Relaxed structures: MgHgZnTe3

In MgHgZnTe3, every Te atom was replaced by S or Se. Each began in the structure of MgHgZnTe3, and the atoms and the lattice relaxed within its symmetry.

MgHgZnTe3 (Cm), relaxed in r2SCAN:
{"group": "Cm", "cell": {"a": 14.951, "b": 4.506, "c": 6.396, "beta": 115.25}, "sites": [["Hg", "2a", 0.1702, 0.5, 0.1728], ["Mg", "2a", 0.4971, 0.5, 0.4947], ["Te", "2a", 0.1714, 0, 0.9042], ["Te", "2a", 0.3359, 0.5, 0.6089], ["Te", "2a", 0.4921, 0, 0.2353], ["Zn", "2a", 0.3333, 0, 0.8342]]}

MgHgZnTe3 (Cm), relaxed in PBEsol:
{"group": "Cm", "cell": {"a": 14.844, "b": 4.474, "c": 6.351, "beta": 115.27}, "sites": [["Hg", "2a", 0.1702, 0.5, 0.1723], ["Mg", "2a", 0.4971, 0.5, 0.4952], ["Te", "2a", 0.1721, 0, 0.9066], ["Te", "2a", 0.3349, 0.5, 0.6089], ["Te", "2a", 0.4925, 0, 0.2333], ["Zn", "2a", 0.3332, 0, 0.8338]]}

MgHgZnTe3 (Cm), relaxed in r2SCAN+D3(BJ):
{"group": "Cm", "cell": {"a": 14.858, "b": 4.478, "c": 6.358, "beta": 115.24}, "sites": [["Hg", "2a", 0.1702, 0.5, 0.1731], ["Mg", "2a", 0.4972, 0.5, 0.4948], ["Te", "2a", 0.1713, 0, 0.9038], ["Te", "2a", 0.3361, 0.5, 0.609], ["Te", "2a", 0.492, 0, 0.2354], ["Zn", "2a", 0.3333, 0, 0.8338]]}

MgHgZnTe3 (Cm), relaxed in HISS:
{"group": "Cm", "cell": {"a": 14.897, "b": 4.489, "c": 6.37, "beta": 115.26}, "sites": [["Hg", "2a", 0.1697, 0.5, 0.1716], ["Mg", "2a", 0.4975, 0.5, 0.4958], ["Te", "2a", 0.1716, 0, 0.9075], ["Te", "2a", 0.3349, 0.5, 0.606], ["Te", "2a", 0.493, 0, 0.2353], ["Zn", "2a", 0.3332, 0, 0.8338]]}

MgHgZnS3 (Cm), relaxed in PBEsol:
{"group": "Cm", "cell": {"a": 13.171, "b": 3.965, "c": 5.637, "beta": 115.23}, "sites": [["Hg", "2a", 0.1696, 0.5, 0.1745], ["Mg", "2a", 0.4967, 0.5, 0.4941], ["S", "2a", 0.1712, 0, 0.895], ["S", "2a", 0.3386, 0.5, 0.6145], ["S", "2a", 0.4896, 0, 0.2374], ["Zn", "2a", 0.3342, 0, 0.8345]]}

MgHgZnS3 (Cm), relaxed in r2SCAN+D3(BJ):
{"group": "Cm", "cell": {"a": 13.179, "b": 3.961, "c": 5.645, "beta": 115.21}, "sites": [["Hg", "2a", 0.1696, 0.5, 0.1758], ["Mg", "2a", 0.4968, 0.5, 0.4939], ["S", "2a", 0.1704, 0, 0.8913], ["S", "2a", 0.3399, 0.5, 0.615], ["S", "2a", 0.4889, 0, 0.2394], ["Zn", "2a", 0.3344, 0, 0.8347]]}

MgHgZnSe3 (Cm), relaxed in PBEsol:
{"group": "Cm", "cell": {"a": 13.811, "b": 4.164, "c": 5.911, "beta": 115.25}, "sites": [["Hg", "2a", 0.1701, 0.5, 0.1738], ["Mg", "2a", 0.4966, 0.5, 0.4936], ["Se", "2a", 0.1711, 0, 0.8982], ["Se", "2a", 0.3377, 0.5, 0.6131], ["Se", "2a", 0.4906, 0, 0.2368], ["Zn", "2a", 0.3339, 0, 0.8345]]}

MgHgZnSe3 (Cm), relaxed in r2SCAN+D3(BJ):
{"group": "Cm", "cell": {"a": 13.806, "b": 4.158, "c": 5.912, "beta": 115.22}, "sites": [["Hg", "2a", 0.17, 0.5, 0.1749], ["Mg", "2a", 0.4968, 0.5, 0.4934], ["Se", "2a", 0.1703, 0, 0.8948], ["Se", "2a", 0.339, 0.5, 0.6135], ["Se", "2a", 0.4899, 0, 0.2388], ["Zn", "2a", 0.334, 0, 0.8346]]}

MgHgZnSe3 (Cm), relaxed in HISS:
{"group": "Cm", "cell": {"a": 13.84, "b": 4.172, "c": 5.918, "beta": 115.24}, "sites": [["Hg", "2a", 0.1694, 0.5, 0.1729], ["Mg", "2a", 0.4971, 0.5, 0.4945], ["Se", "2a", 0.1707, 0, 0.899], ["Se", "2a", 0.3376, 0.5, 0.6101], ["Se", "2a", 0.4912, 0, 0.2389], ["Zn", "2a", 0.334, 0, 0.8346]]}
